Trigonal YZrN2 from first principles

The starting structure is a calculated one from the Alexandria database (agm002291039).

Method
Our DFT code relaxed the cell in r2SCAN, with our DFT code's soft PAW datasets, plane waves to 500 eV, Gaussian smearing of 0.1 eV. A copy was also relaxed with PBEsol (our DFT code).

Computing times, on virtual CPUs of a shared AMD EPYC server
Method | k-points | One run
r2SCAN (our DFT code) | 12×12×12 | 28 s on 1 CPU
PBEsol (our DFT code) | 12×12×12 | 20 s on 1 CPU
r2SCAN+D3(BJ)+SOC (our DFT code) | 12×12×12 | 54 s on 1 CPU
MS0 (VASP) | 12×12×12 | not given
HSE06 (our DFT code) | 10×10×10 | 28 s on 4 CPUs
One run is the wall time to compute the 4-atom cell from scratch, at fixed geometry with those k-points, plus any analysis of its bands, orbitals and charges, which differs between methods.

The plasma energy is the unscreened one, from the bands' slopes on the Fermi surface, which was sampled on a fine grid of its own, and not on the k-mesh. It is not the plasmon's energy, which is shifted by transitions between bands. Among metals that have been measured, Drude fits to optical data mostly come within 10% of such values for simple and noble metals. They are up to about 40% lower for transition metals and their compounds, and lower still for strongly correlated ones. The mean over directions is a root mean square. The resistivity is only the part that phonons cause in a perfect, ordered crystal, by the Boltzmann equation with harmonic phonons and no thermal expansion. In tests, half of 74 compounds measured 1.1 to 2 times r2SCAN's value, or 1.2 to 2.1 times PBEsol's, in part from their defects. A quarter measured more, carbides often several times as much, and a few about a third less than was computed. The mean over directions is the inverse of the mean conductivity, and is near a polycrystal's value.

Structure
The crystal is trigonal (R-3m). Its primitive cell in JSON:
{"lattice_angstrom": [[1.6622, 2.8791, 0.0], [-1.6622, 2.8791, 0.0], [0.0, -1.9194, 5.4947]], "species": ["N", "N", "Y", "Zr"], "fractional": [[0.2437, 0.2437, 0.7312], [0.7563, 0.7563, 0.2688], [0.0, 0.0, 0.0], [0.5, 0.5, 0.5]]}

Properties
Formation energy (eV/atom): r2SCAN gives −1.988, PBEsol gives −1.926
Volume per atom (Å³): r2SCAN gives 13.15, PBEsol gives 12.85
Resistivity from phonons at 300 K (mean over directions), in μΩ cm: r2SCAN gives 13.9, PBEsol gives 12.2
Drude plasma energy (mean over directions), in eV: r2SCAN gives 6.15, PBEsol gives 6.21

It has no band gap in r2SCAN, and the states at the Fermi level are mainly Zr d and Y d. It has none in HSE06 either.

Stability
At 0 K, r2SCAN finds no imaginary vibration in a supercell of 500 atoms.